Relaxed structures: Zr5Tl

Biaxial strain was applied to Zr5Tl in the (010) plane. Positive strain is tensile. The atoms and the rest of the lattice relaxed, so that the only stress is the imposed one.

Zr5Tl (Cmmm), relaxed in r2SCAN (VASP):
{"group": "Cmmm", "cell": {"a": 4.461, "b": 13.925, "c": 4.416}, "sites": [["Tl", "2c", 0, 0.5, 0.5], ["Zr", "2a", 0, 0, 0], ["Zr", "4i", 0, 0.3336, 0], ["Zr", "4j", 0, 0.1678, 0.5]]}

Zr5Tl (Cmmm), relaxed in PBEsol (GPAW):
{"group": "Cmmm", "cell": {"a": 4.384, "b": 13.718, "c": 4.362}, "sites": [["Tl", "2c", 0, 0.5, 0.5], ["Zr", "2a", 0, 0, 0], ["Zr", "4i", 0, 0.3338, 0], ["Zr", "4j", 0, 0.1668, 0.5]]}

Zr5Tl (Cmmm), +0.8% biaxial strain in the (010) plane, relaxed in r2SCAN (VASP):
{"group": "Cmmm", "cell": {"a": 4.497, "b": 13.777, "c": 4.451}, "sites": [["Tl", "2c", 0, 0.5, 0.5], ["Zr", "2a", 0, 0, 0], ["Zr", "4i", 0, 0.3331, 0], ["Zr", "4j", 0, 0.1671, 0.5]]}

Zr5Tl (Cmmm), +0.8% biaxial strain in the (010) plane, relaxed in PBEsol (GPAW):
{"group": "Cmmm", "cell": {"a": 4.419, "b": 13.583, "c": 4.397}, "sites": [["Tl", "2c", 0, 0.5, 0.5], ["Zr", "2a", 0, 0, 0], ["Zr", "4i", 0, 0.3335, 0], ["Zr", "4j", 0, 0.1663, 0.5]]}

Zr5Tl (Cmmm), +1.6% biaxial strain in the (010) plane, relaxed in r2SCAN (VASP):
{"group": "Cmmm", "cell": {"a": 4.533, "b": 13.622, "c": 4.487}, "sites": [["Tl", "2c", 0, 0.5, 0.5], ["Zr", "2a", 0, 0, 0], ["Zr", "4i", 0, 0.3325, 0], ["Zr", "4j", 0, 0.1663, 0.5]]}

Zr5Tl (Cmmm), +1.6% biaxial strain in the (010) plane, relaxed in PBEsol (GPAW):
{"group": "Cmmm", "cell": {"a": 4.454, "b": 13.438, "c": 4.432}, "sites": [["Tl", "2c", 0, 0.5, 0.5], ["Zr", "2a", 0, 0, 0], ["Zr", "4i", 0, 0.3332, 0], ["Zr", "4j", 0, 0.1657, 0.5]]}

Zr5Tl (Cmmm), +2.4% biaxial strain in the (010) plane, relaxed in r2SCAN (VASP):
{"group": "Cmmm", "cell": {"a": 4.569, "b": 13.469, "c": 4.522}, "sites": [["Tl", "2c", 0, 0.5, 0.5], ["Zr", "2a", 0, 0, 0], ["Zr", "4i", 0, 0.3319, 0], ["Zr", "4j", 0, 0.1656, 0.5]]}

Zr5Tl (Cmmm), +2.4% biaxial strain in the (010) plane, relaxed in PBEsol (GPAW):
{"group": "Cmmm", "cell": {"a": 4.489, "b": 13.289, "c": 4.467}, "sites": [["Tl", "2c", 0, 0.5, 0.5], ["Zr", "2a", 0, 0, 0], ["Zr", "4i", 0, 0.3327, 0], ["Zr", "4j", 0, 0.1651, 0.5]]}

Zr5Tl (Cmmm), +2.4% biaxial strain in the (010) plane, other dimensions held, relaxed in r2SCAN (VASP):
{"group": "Cmmm", "cell": {"a": 4.569, "b": 13.926, "c": 4.522}, "sites": [["Tl", "2c", 0, 0.5, 0.5], ["Zr", "2a", 0, 0, 0], ["Zr", "4i", 0, 0.3324, 0], ["Zr", "4j", 0, 0.1676, 0.5]]}

Zr5Tl (Cmmm), +2.4% biaxial strain in the (010) plane, other dimensions held, relaxed in PBEsol (GPAW):
{"group": "Cmmm", "cell": {"a": 4.489, "b": 13.718, "c": 4.467}, "sites": [["Tl", "2c", 0, 0.5, 0.5], ["Zr", "2a", 0, 0, 0], ["Zr", "4i", 0, 0.3331, 0], ["Zr", "4j", 0, 0.1666, 0.5]]}
